Computed properties of WTi2S2Se4 (Cm)

WTi2S2Se4 was derived from WMo2S2Se4 (Cm; itself made from MoSe2 by substitution) by replacing Mo by Ti.

Our DFT code relaxed the cell in r2SCAN+D3(BJ), with our DFT code's soft PAW datasets, plane waves to 500 eV, Gaussian smearing of 0.1 eV. A copy was also relaxed with the hybrid HSE06+D3(BJ) (our DFT code) and rVV10 (our DFT code).

Computing times, on virtual CPUs of a shared AMD EPYC server
Method | k-points | One run
r2SCAN+D3(BJ) (our DFT code) | 9×4×9 | 2.9 min on 1 CPU
rVV10 (our DFT code) | 9×4×9 | 1.8 min on 1 CPU
r2SCAN (our DFT code) | 9×4×9 | 1.8 min on 1 CPU
MS0 (VASP) | 9×4×9 | not given
HSE06+D3(BJ) (our DFT code) | 9×4×9 | 1.7 min on 8 CPUs
PBEsol+DMFT (w2dynamics) | 10×6×10 | not given
One run is the wall time to compute the 9-atom cell from scratch, at fixed geometry with those k-points, plus any analysis of its bands, orbitals and charges, which differs between methods. DMFT's k-points and times are for primitive cells, which can have fewer atoms, and one run covers its bands and all the iterations of its loop.

The formation energy's elemental references include the S8 molecule. HSE06+D3(BJ) (our DFT code): In tests on layered crystals, this functional made a layer's own lattice about 1% too small, and put the layers about 3% too close. HSE06+D3(BJ) tends to make a metal's bands too wide and its moments too large, so a GGA is often nearer to measurement. The density of states is a broadened average over interpolated bands, and can be 20% or more from the value at the Fermi level itself.

The crystal is monoclinic (Cm). Its primitive cell in extended XYZ format, in Å:
9
Lattice="3.3491 0 0 0 -7.3503 -0.2353 -1.6746 2.8275 -7.3553" pbc="T T T"
S 1.675 -6.534 -1.866
S 0 1.014 -7.407
Se 0 -0.624 -4.149
Se 0 -3.368 -2.511
Se 1.675 -2.155 -6.783
Se 1.675 -4.927 -5.144
Ti 1.675 -2.516 -4.216
Ti 0 -0.927 -1.555
W 0 -4.068 -6.862

Property | r2SCAN+D3(BJ) | HSE06+D3(BJ) | rVV10
Formation energy (eV/atom) | −1.046 | −1.040 | −0.885
Volume per atom (Å³) | 20.37 | 18.97 | 21.06
Bulk modulus (GPa) | n/a | n/a | 47
Density of states at E_F (states/eV per atom) | 0.36 | 0.17 | 0.50
Shear modulus (GPa) | n/a | n/a | 23
Highest phonon at Γ (cm⁻¹) | 394 | n/a | 369

It has no band gap in r2SCAN+D3(BJ), and the states at the Fermi level are mainly W d, Ti d and Se p. It has none in HSE06+D3(BJ) either. The tight-binding model GFN1-xTB has no result, as it relaxes the crystal to another structure. Dynamical mean-field theory (PBEsol+DMFT in w2dynamics; U = 3.7 eV and J = 0.57 eV on Ti d; a static U of 3 eV on S p and 3 eV on Se p) describes the paramagnet at 600 K. Such results depend on U and J, and some true Mott insulators stay metals. The paramagnet is a Fermi liquid. It has a mass enhancement of 1.1 and no large unscreened d moment.

At 0 K, r2SCAN+D3(BJ) finds no imaginary vibration at the zone centre.